Relaxed structures: BaLa2S4

One point defect at a time was put into BaLa2S4: S vacancy (next to 3 La); F interstitial. The perfect cell has 28 atoms. Its lattice was held, and the atoms relaxed.

BaLa2S4 (Cmcm), relaxed in r2SCAN:
{"group": "Cmcm", "cell": {"a": 4.23, "b": 13.962, "c": 13.989}, "sites": [["Ba", "4c", 0, 0.1129, 0.75], ["La", "8f", 0, 0.3666, 0.5696], ["S", "4a", 0, 0, 0], ["S", "4c", 0, 0.4531, 0.75], ["S", "8f", 0, 0.2675, 0.1134]]}

BaLa2S4 (Cmcm), relaxed in PBEsol:
{"group": "Cmcm", "cell": {"a": 4.177, "b": 13.795, "c": 13.737}, "sites": [["Ba", "4c", 0, 0.1133, 0.75], ["La", "8f", 0, 0.3667, 0.5691], ["S", "4a", 0, 0, 0], ["S", "4c", 0, 0.4547, 0.75], ["S", "8f", 0, 0.2669, 0.1144]]}

BaLa2S4 (Cmcm), relaxed in r2SCAN+D4:
{"group": "Cmcm", "cell": {"a": 4.218, "b": 13.929, "c": 13.933}, "sites": [["Ba", "4c", 0, 0.1131, 0.75], ["La", "8f", 0, 0.3666, 0.5696], ["S", "4a", 0, 0, 0], ["S", "4c", 0, 0.4533, 0.75], ["S", "8f", 0, 0.2676, 0.1138]]}

A neutral S vacancy (next to 3 La) in BaLa2S4 (Cmcm), 28-atom cell, spin-polarized, relaxed in r2SCAN:
27
Lattice="-2.1149 6.9809 0 8.4594 0 0 -4.2297 0 -13.9894" pbc="T T T"
S 0.005 0.067 -13.958
La -4.224 5.172 -13.056
La 0.005 5.183 -13.046
S -2.108 3.286 -12.401
S 2.118 3.279 -12.416
Ba 0.01 1.616 -10.579
Ba 4.218 1.607 -10.561
S -4.229 6.346 -10.484
S -0.002 6.317 -10.469
S 2.136 3.181 -8.559
S -2.157 3.186 -8.547
La 4.211 5.128 -8.051
La -0.002 5.069 -7.945
S -2.147 6.848 -6.883
S 2.126 6.851 -6.873
La 2.039 1.729 -6.076
La -2.071 1.74 -6.05
S -0.009 3.672 -5.394
S 2.155 0.725 -3.495
S 6.327 0.656 -3.497
Ba 2.074 5.425 -3.495
Ba -2.055 5.472 -3.419
S 4.237 3.806 -1.669
S 0.009 3.795 -1.604
La 6.345 1.897 -0.967
La 2.128 1.908 -0.942
S 0.008 0.045 -0.022

A neutral S vacancy (next to 3 La) in BaLa2S4 (Cmcm), 28-atom cell, spin-polarized, relaxed in PBEsol:
27
Lattice="-2.0883 6.8976 0 8.3531 0 0 -4.1766 0 -13.7365" pbc="T T T"
S 0.006 0.103 -13.672
La -4.17 5.132 -12.828
La 0.005 5.142 -12.817
S -2.083 3.277 -12.164
S 2.093 3.27 -12.18
Ba 0.011 1.604 -10.413
Ba 4.165 1.594 -10.393
S -4.174 6.294 -10.289
S -0.003 6.261 -10.27
S -2.132 3.135 -8.408
S 2.109 3.133 -8.426
La 4.156 5.051 -7.905
La -0.003 4.987 -7.797
S -2.122 6.718 -6.715
S 2.098 6.731 -6.716
La 2.008 1.679 -5.982
La -2.043 1.692 -5.946
S -0.008 3.59 -5.286
Ba 2.05 5.351 -3.462
S 6.245 0.629 -3.424
S 2.135 0.702 -3.427
Ba -2.028 5.406 -3.383
S 4.184 3.773 -1.654
S 0.01 3.76 -1.595
La 2.102 1.903 -0.919
La 6.265 1.894 -0.944
S 0.008 0.076 0.001

A neutral S vacancy (next to 3 La) in BaLa2S4 (Cmcm), 28-atom cell, spin-polarized, relaxed in r2SCAN+D4:
27
Lattice="-2.109 6.9644 0 8.4362 0 0 -4.2181 0 -13.9331" pbc="T T T"
S 0.005 0.067 -13.901
La -4.212 5.16 -13.002
La 0.005 5.17 -12.995
S 2.111 3.271 -12.36
S -2.102 3.277 -12.344
Ba 0.009 1.612 -10.533
Ba 4.207 1.603 -10.519
S -4.218 6.332 -10.438
S -0.002 6.305 -10.427
S -2.15 3.178 -8.519
S 2.129 3.172 -8.531
La 4.199 5.113 -8.013
La -0.003 5.058 -7.915
S -2.142 6.836 -6.854
S 2.119 6.837 -6.844
La 2.036 1.729 -6.051
La -2.069 1.742 -6.025
S -0.009 3.667 -5.367
S 6.31 0.65 -3.483
S 2.151 0.719 -3.48
Ba 2.071 5.407 -3.486
Ba -2.05 5.455 -3.414
S 4.226 3.797 -1.671
S 0.009 3.787 -1.602
La 6.328 1.893 -0.962
La 2.122 1.903 -0.937
S 0.008 0.046 -0.018

A neutral F interstitial in BaLa2S4 (Cmcm), 28-atom cell, spin-polarized, relaxed in r2SCAN:
29
Lattice="-2.1149 6.9809 0 8.4594 0 0 -4.2297 0 -13.9894" pbc="T T T"
S -4.221 0.068 -13.895
S -0.032 0.085 -13.905
La -4.215 5.18 -12.961
La -0.039 5.158 -13.049
S -2.12 3.253 -12.418
S 2.099 3.331 -12.293
S 0.004 6.316 -10.564
Ba -0.019 1.524 -10.445
Ba 4.248 1.549 -10.417
S -4.231 6.233 -10.394
S 2.161 3.283 -8.608
S -2.14 3.2 -8.527
La 0.003 5.095 -8.049
La 4.248 5.116 -7.748
S 0.135 0.116 -7.392
S 4.094 0.07 -7.273
La 2.081 1.799 -6.106
La -2.081 1.636 -6.026
F 4.288 6.231 -5.6
S -0.017 3.723 -5.448
S 4.26 3.38 -5.348
Ba 2.207 5.476 -3.652
Ba -2.196 5.356 -3.595
S 2.072 0.589 -3.538
S 6.396 0.883 -3.282
S -0.012 3.807 -1.562
S 4.21 3.774 -1.604
La 2.082 1.886 -1.023
La 6.344 1.942 -0.802

A neutral F interstitial in BaLa2S4 (Cmcm), 28-atom cell, spin-polarized, relaxed in PBEsol:
29
Lattice="-2.0883 6.8976 0 8.3531 0 0 -4.1766 0 -13.7365" pbc="T T T"
S -0.035 0.084 -13.65
S 4.186 0.066 -13.638
La -0.04 5.096 -12.819
La -4.165 5.116 -12.732
S -2.094 3.217 -12.184
S 2.068 3.309 -12.04
S 0.007 6.26 -10.371
Ba -0.02 1.509 -10.262
Ba 4.197 1.529 -10.232
S -4.18 6.173 -10.203
S 2.134 3.247 -8.472
S -2.111 3.165 -8.39
La 0.004 5.032 -7.896
La 4.199 5.048 -7.612
S 0.134 0.126 -7.297
S 4.052 0.08 -7.159
La 2.055 1.779 -6.004
La -2.05 1.62 -5.93
F 4.258 6.148 -5.498
S -0.017 3.676 -5.333
S 4.206 3.332 -5.229
Ba 2.176 5.41 -3.567
S 2.038 0.561 -3.477
Ba -2.175 5.29 -3.514
S 6.301 0.873 -3.22
S 4.158 3.714 -1.587
S -0.013 3.754 -1.548
La 2.054 1.858 -1.003
La 6.264 1.915 -0.765

A neutral F interstitial in BaLa2S4 (Cmcm), 28-atom cell, spin-polarized, relaxed in r2SCAN+D4:
29
Lattice="-2.109 6.9644 0 8.4362 0 0 -4.2181 0 -13.9331" pbc="T T T"
S -4.208 0.072 -13.835
S -0.031 0.088 -13.849
La -0.039 5.148 -12.998
La -4.202 5.169 -12.911
S -2.113 3.245 -12.363
S 2.093 3.326 -12.234
S 0.003 6.305 -10.521
Ba -0.021 1.524 -10.406
Ba 4.237 1.546 -10.38
S -4.22 6.219 -10.35
S 2.153 3.271 -8.582
S -2.135 3.189 -8.5
La 0.002 5.079 -8.016
La 4.236 5.099 -7.716
S 0.132 0.113 -7.364
S 4.084 0.069 -7.245
La 2.074 1.794 -6.081
La -2.075 1.632 -6.003
F 4.275 6.211 -5.571
S -0.017 3.715 -5.421
S 4.247 3.369 -5.319
Ba -2.191 5.342 -3.582
Ba 2.203 5.462 -3.638
S 2.066 0.583 -3.523
S 6.382 0.882 -3.267
S -0.011 3.803 -1.564
S 4.199 3.768 -1.603
La 2.076 1.883 -1.021
La 6.327 1.941 -0.795
